Crystal record: InB6P7 (Imm2)

InB6P7 was built from InGa6P7 (Imm2; itself made from GaP by substitution) by replacing Ga by B.

How was it computed?
Structure relaxed by r2SCAN in our DFT code. Relaxed separately: PBEsol (our DFT code) and the machine-learned potential MACE-MPA-0.

Computing times, on virtual CPUs of a shared Intel Xeon server
Method | k-points | One run
r2SCAN (our DFT code) | 10×10×10 | 4.5 min on 2 CPUs
r2SCAN (VASP) | 10×10×10 | not given
PBEsol (our DFT code) | 10×10×10 | 2.4 min on 2 CPUs
r2SCAN+D3(BJ)-ATM (our DFT code) | 10×10×10 | 3.6 min on 1 CPU
HSE06 (our DFT code) | 10×10×10 | 2.4 min on 16 CPUs
MACE-MPA-0 | n/a | under 1 s on 1 CPU
One run is the wall time to compute the 14-atom cell from scratch, at fixed geometry with those k-points, plus any analysis of its bands, orbitals and charges, which differs between methods.

The formation energy's elemental references include orthorhombic P. The hardness isn't simulated, but is estimated as 0.151 times the shear modulus, by Teter's empirical rule. In tests on known covalent crystals, that was typically within 20% of the measured hardness, and at times 50% off. It leaves out the hardening of real samples by alloying, dopants and other defects.

Where are the atoms?
data_InB6P7
_symmetry_space_group_name_H-M 'Imm2'
_symmetry_Int_Tables_number 44
_cell_length_a 3.266
_cell_length_b 23.959
_cell_length_c 4.709
_cell_angle_alpha 90
_cell_angle_beta 90
_cell_angle_gamma 90
loop_
_atom_site_label
_atom_site_fract_x
_atom_site_fract_y
_atom_site_fract_z
P1 0 0.3517 0.7367
P2 0 0.218 0.7408
P3 0 0.0895 0.7333
P4 0.5 0 0.3689
B1 0 0.1523 0.9941
B2 0 0.2846 0.9925
B3 0 0.4172 0.001
In1 0 0 0.9844

What does the calculation predict?
Property | Method and value
Formation energy (eV/atom) | r2SCAN gives −0.270, PBEsol gives −0.237, MACE-MPA-0 gives −0.189
Volume per atom (Å³) | r2SCAN gives 13.16, PBEsol gives 12.94, MACE-MPA-0 gives 13.13
Bulk modulus (GPa) | PBEsol gives 142, MACE-MPA-0 gives 117
Vickers hardness estimate (GPa) | PBEsol gives 15.6, MACE-MPA-0 gives 8.8

It has no band gap in r2SCAN, and the states at the Fermi level are mainly P p and B p.

What is known of its stability?
At 0 K, PBEsol finds no imaginary vibration at the zone centre.